Crystal record: In2SnBr2I2 (C2/m)

The starting structure is a calculated one from the Alexandria database (agm004540928).

HSE06: hybrid DFT (our DFT code), gave the structure
r2SCAN: meta-GGA DFT (our DFT code), relaxed for itself
r2SCAN+rVV10+SOC: meta-GGA DFT (our DFT code), at the HSE06 geometry
PET-OMat-S: machine-learned potential, relaxed for itself

Computing times, on virtual CPUs of a shared AMD EPYC server
Method | k-points | One run
HSE06 (our DFT code) | 7×4×7 | 50 s on 8 CPUs
HSE06 (VASP) | 4×2×4 | not given
r2SCAN (our DFT code) | 7×4×7 | 1.7 min on 1 CPU
r2SCAN+rVV10+SOC (our DFT code) | 7×4×7 | 49 s on 4 CPUs
rMS-RPBEl (VASP) | 7×4×7 | not given
HSEsol (VASP) | 4×2×4 | not given
PET-OMat-S | n/a | under 1 s on 1 CPU
One run is the wall time to compute the 7-atom cell from scratch, at fixed geometry with those k-points, plus any analysis of its bands, orbitals and charges, which differs between methods. Semilocal runs correct the energies, forces and stresses of HSE06 (VASP) and HSEsol (VASP) for a coarse k-mesh, and a single run's time leaves them out.

The formation energy's elemental references include the Br2 molecule and the I2 molecule.

Property | Method and value
Band gap (eV) | HSE06 gives 2.01, r2SCAN gives 1.61, r2SCAN+rVV10+SOC gives 1.63
Formation energy (eV/atom) | HSE06 gives −0.680, r2SCAN gives −0.756, PET-OMat-S gives −0.724
Volume per atom (Å³) | HSE06 gives 39.18, r2SCAN gives 38.13, PET-OMat-S gives 39.61
Bulk modulus (GPa) | PET-OMat-S gives 11
Harmonic-mean electron mass (m_e) | r2SCAN gives 0.568, r2SCAN+rVV10+SOC gives 0.566
Harmonic-mean hole mass (m_e) | r2SCAN+rVV10+SOC gives 0.68
Shear modulus (GPa) | PET-OMat-S gives 4

In HSE06 the gap is indirect; the conduction edge is mainly Sn p and In p. PBEsol in our DFT code disagrees on the harmonic-mean hole mass, giving 0.46 m_e.

At 0 K, PBEsol in our DFT code finds no imaginary vibration at the zone centre, though PET-OMat-S finds a vibration that is very soft or unstable.

Monoclinic, C2/m (No. 12), with a = 16.283 Å, b = 4.426 Å, c = 8.302 Å, β = 113.6°
Br 4i (0.4808, 0, 0.228)
In 4i (0.1306, 0, 0.566)
Sn 2a (0, 0, 0)
I 4i (0.2086, 0, 0.243)

In has 3 I at 3.31 to 3.39 Å; Sn has 4 Br at 3.01 and 2 I at 3.18 Å.